Relaxed structures: Sn2PtSSe5

Sheets with different numbers of (001) layers were taken from layered Sn2PtSSe5, stacked as in the bulk. Indices refer to the conventional cell of the ordered crystal (Cm). On the hexagonal axes of the simpler crystal in which S and Se aren't told apart, (001) is of the type {0001}. Each sheet stands free in vacuum, and its atoms and in-plane lattice relaxed.

Sn2PtSSe5 (Cm), relaxed in r2SCAN+D3(BJ) (VASP):
{"group": "Cm", "cell": {"a": 6.484, "b": 11.253, "c": 6.068, "beta": 91.39}, "sites": [["Pt", "2a", 0.1702, 0.5, 0.9984], ["S", "2a", 0.4716, 0.5, 0.776], ["Se", "2a", 0.3635, 0, 0.241], ["Se", "4b", 0.0064, 0.3446, 0.7504], ["Se", "4b", 0.3273, 0.3438, 0.2458], ["Sn", "4b", 0.1638, 0.1651, 0.9961]]}

A sheet of Sn2PtSSe5 (Cm), 1 layer, relaxed in r2SCAN+D3(BJ) (VASP):
9
Lattice="6.4815 -0.0044 0 -3.2316 5.6123 0 0 0 16.0314" pbc="T T F"
Se 3.321 2.002 6.508
Se -0.149 3.74 6.508
S -3.154 5.478 6.666
Sn 1.076 1.846 8.001
Pt -2.166 3.761 8.02
Sn 1.113 5.604 8.001
Se -1.16 2.014 9.502
Se 2.308 3.73 9.519
Se -1.134 5.484 9.519

A sheet of Sn2PtSSe5 (Cm), 1 layer, relaxed in PBE+D3(BJ) (VASP):
9
Lattice="6.4957 -0.0052 0 -3.2393 5.6257 0 0 0 16.0314" pbc="T T F"
Se 3.333 2.012 6.491
Se -0.157 3.748 6.491
S -3.158 5.484 6.654
Sn 1.078 1.85 8
Pt -2.171 3.771 8.018
Sn 1.115 5.617 8
Se -1.167 2.026 9.518
Se 2.319 3.738 9.536
Se -1.14 5.492 9.536

A sheet of Sn2PtSSe5 (Cm), 2 layers, relaxed in r2SCAN+D3(BJ) (VASP):
18
Lattice="6.4863 -0.0033 0 -3.233 5.6147 0 0 0 21.8376" pbc="T T F"
Se 3.329 2.01 6.359
Se -0.156 3.742 6.359
S -3.15 5.471 6.518
Sn 1.08 1.846 7.845
Sn 1.115 5.604 7.845
Pt -2.165 3.76 7.88
Se -1.152 2 9.345
Se 2.3 3.732 9.37
Se -1.129 5.496 9.37
Se 3.384 1.874 12.467
Se -0.067 3.626 12.467
S -3.092 5.371 12.622
Sn 1.145 1.727 13.963
Pt -2.098 3.644 13.966
Sn 1.185 5.488 13.963
Se -1.096 1.903 15.456
Se 2.388 3.613 15.475
Se -1.07 5.36 15.475

A sheet of Sn2PtSSe5 (Cm), 2 layers, relaxed in PBE+D3(BJ) (VASP):
18
Lattice="6.5108 -0.0027 0 -3.2447 5.635 0 0 0 21.8376" pbc="T T F"
Se 3.351 2.031 6.482
Se -0.172 3.753 6.482
S -3.151 5.473 6.648
Sn 1.087 1.85 7.976
Pt -2.172 3.772 8.03
Sn 1.12 5.622 7.976
Se -1.153 2.002 9.493
Se 2.306 3.744 9.523
Se -1.13 5.518 9.523
Se 3.392 1.881 12.314
Se -0.064 3.643 12.314
S -3.105 5.392 12.475
Sn 1.149 1.735 13.83
Pt -2.108 3.661 13.813
Sn 1.189 5.51 13.83
Se -1.11 1.927 15.328
Se 2.412 3.629 15.352
Se -1.083 5.368 15.352
